Crystal record: Ti2MoN3 (I4/mmm)

The starting structure is that of TiN (Fm-3m), with 1/3 of the Ti replaced by Mo in one ordered arrangement.

Method
The geometry is from PBEsol (VASP, 520 eV cutoff) under symmetry constraints. Values from the machine-learned potential PET-MAD-S 1.6 and LAK (VASP) follow a separate relaxation.

Computing times, on virtual CPUs of a shared server
Method | k-points | One run
PBEsol (VASP) | 13×13×13 | 2.7 min on 1 CPU
LAK (VASP) | 13×13×13 | 3 min on 4 CPUs
PET-MAD-S 1.6 | n/a | under 1 s on 1 CPU
One run is the wall time to compute the 6-atom cell from scratch, at fixed geometry with those k-points, plus any analysis of its bands, orbitals and charges, which differs between methods.

A machine-learned potential finds that this structure, once disturbed, distorts and gains at least 40 meV per atom. The density of states is a broadened average over interpolated bands, and can be 20% or more from the value at the Fermi level itself.

Structure
The crystal is tetragonal (I4/mmm). Its primitive cell in fractional coordinates:
a, b, c = 2.995, 2.995, 6.697 Å; α, β, γ = 102.92°, 77.08°, 90°
N 0.5 0.5 0
N 0.8301 0.1699 0.3397
N 0.1699 0.8301 0.6603
Ti 0.6652 0.3348 0.6696
Ti 0.3348 0.6652 0.3304
Mo 0 0 0

Properties
Property | PBEsol | PET-MAD-S 1.6 | LAK
Formation energy (eV/atom) | −1.411 | −1.394 | n/a
Volume per atom (Å³) | 9.50 | 9.69 | 10.01
Density of states at E_F (states/eV per atom) | 0.53 | n/a | 0.52

It has no band gap in PBEsol, and the states at the Fermi level are mainly Mo d and Ti d.

Stability
At 0 K, PET-MAD-S 1.6 finds it unstable, with imaginary vibration at the zone centre (down to 152i cm⁻¹).